Relaxed structures: HfTa2Si6

One point defect at a time was put into HfTa2Si6: Si vacancy (10-fold site); Ta-on-Hf antisite. The perfect cell has 36 atoms. Its lattice was held, and the atoms relaxed.

HfTa2Si6 (C222), relaxed in r2SCAN (VASP):
{"group": "C222", "cell": {"a": 4.846, "b": 8.334, "c": 6.637}, "sites": [["Hf", "2c", 0, 0.5, 0.5], ["Si", "4h", 0, 0.1551, 0.5], ["Si", "8l", 0.2396, 0.0813, 0.1632], ["Ta", "4k", 0.25, 0.25, 0.8325]]}

A neutral Si vacancy (10-fold site) in HfTa2Si6 (C222), 36-atom cell, relaxed in r2SCAN (VASP):
35
Lattice="-4.8459 0 -6.6366 4.8459 0 -6.6366 -4.8459 -8.3337 0" pbc="T T T"
Si -3.677 -7.648 -12.187
Si -1.26 -3.504 -12.19
Si -2.427 -5.457 -9.952
Si -2.419 -2.853 -9.979
Si -0.052 -1.322 -10.002
Si -4.835 -7.071 -9.894
Hf 2.395 -0.018 -9.927
Si 1.26 -3.33 -7.755
Ta -1.239 -2.11 -7.755
Si -5.95 -7.682 -7.709
Si -1.249 -7.692 -7.686
Ta -3.617 -6.206 -7.737
Si -6.121 -4.86 -7.726
Si -1.238 -4.861 -7.715
Si -3.548 -3.51 -7.728
Si -3.68 -0.655 -7.718
Si -3.682 -7.673 -5.591
Si 1.266 -4.821 -5.574
Si -1.275 -3.493 -5.552
Si -1.124 -0.677 -5.579
Si 3.639 -0.699 -5.564
Ta -6.083 -6.251 -5.52
Ta -1.197 -6.253 -5.5
Si -3.583 -4.854 -5.531
Ta -3.631 -2.083 -5.544
Ta 1.203 -2.079 -5.517
Hf -2.431 -8.313 -3.312
Si -4.85 -7.054 -3.338
Si -2.433 -5.464 -3.312
Hf -4.842 -4.171 -3.312
Hf -0.003 -4.156 -3.319
Si -2.427 -2.836 -3.294
Si 0.015 -1.291 -3.314
Ta -3.636 -6.253 -1.116
Ta -1.125 -2.127 -1.108

A neutral Si vacancy (10-fold site) in HfTa2Si6 (C222), 36-atom cell, relaxed in PBEsol (VASP):
35
Lattice="-4.823 0 -6.6323 4.823 0 -6.6323 -4.823 -8.3003 0" pbc="T T T"
Si -3.651 -7.615 -12.174
Si -1.246 -3.484 -12.181
Si -2.408 -2.83 -9.972
Si -0.041 -1.327 -9.981
Si -4.814 -7.019 -9.897
Si -2.415 -5.449 -9.947
Hf 2.379 -0.019 -9.91
Si 1.245 -3.316 -7.754
Si -5.92 -7.654 -7.705
Si -1.248 -7.657 -7.679
Ta -3.602 -6.181 -7.735
Si -6.085 -4.841 -7.723
Si -1.225 -4.843 -7.712
Si -3.542 -3.491 -7.725
Ta -1.232 -2.098 -7.749
Si -3.656 -0.655 -7.713
Si -3.655 -7.649 -5.598
Si 1.252 -4.803 -5.571
Si -1.137 -0.679 -5.564
Si 3.624 -0.7 -5.555
Ta -6.051 -6.226 -5.518
Ta -1.191 -6.226 -5.497
Si -3.576 -4.839 -5.529
Si -1.259 -3.475 -5.548
Ta -3.614 -2.075 -5.538
Ta 1.197 -2.068 -5.518
Hf -2.418 -8.282 -3.311
Si -4.828 -7.015 -3.333
Si -2.42 -5.455 -3.31
Hf -4.82 -4.157 -3.312
Hf -0.001 -4.14 -3.319
Si -2.414 -2.819 -3.297
Si 0.011 -1.296 -3.313
Ta -3.619 -6.228 -1.115
Ta -1.127 -2.114 -1.108

A neutral Ta-on-Hf antisite in HfTa2Si6 (C222), 36-atom cell, relaxed in r2SCAN (VASP):
{"group": "F222", "cell": {"a": 9.692, "b": 13.273, "c": 16.667}, "sites": [["Hf", "4d", 0.25, 0.25, 0.75], ["Hf", "8f", 0, 0.25, 0], ["Si", "8h", 0.25, 0.25, 0.0791], ["Si", "8h", 0.25, 0.25, 0.5777], ["Si", "16k", 0.0019, 0.25, 0.1724], ["Si", "16k", 0.1189, 0.0815, 0.7096], ["Si", "16k", 0.12, 0.083, 0.21], ["Si", "16k", 0.1301, 0.0814, 0.5407], ["Si", "16k", 0.1306, 0.0815, 0.0408], ["Ta", "4c", 0.25, 0.25, 0.25], ["Ta", "16k", 0.1245, 0.0838, 0.8747], ["Ta", "16k", 0.1247, 0.0839, 0.375]]}

A neutral Ta-on-Hf antisite in HfTa2Si6 (C222), 36-atom cell, relaxed in PBEsol (VASP):
{"group": "F222", "cell": {"a": 9.646, "b": 13.265, "c": 16.601}, "sites": [["Hf", "4d", 0.25, 0.25, 0.75], ["Hf", "8f", 0, 0.25, 0], ["Si", "8h", 0.25, 0.25, 0.0798], ["Si", "8h", 0.25, 0.25, 0.5784], ["Si", "16k", 0.0017, 0.25, 0.1718], ["Si", "16k", 0.1198, 0.0816, 0.7094], ["Si", "16k", 0.1207, 0.0832, 0.2098], ["Si", "16k", 0.1294, 0.0816, 0.5408], ["Si", "16k", 0.1298, 0.0817, 0.041], ["Ta", "4c", 0.25, 0.25, 0.25], ["Ta", "16k", 0.1246, 0.0838, 0.8747], ["Ta", "16k", 0.1247, 0.0839, 0.375]]}
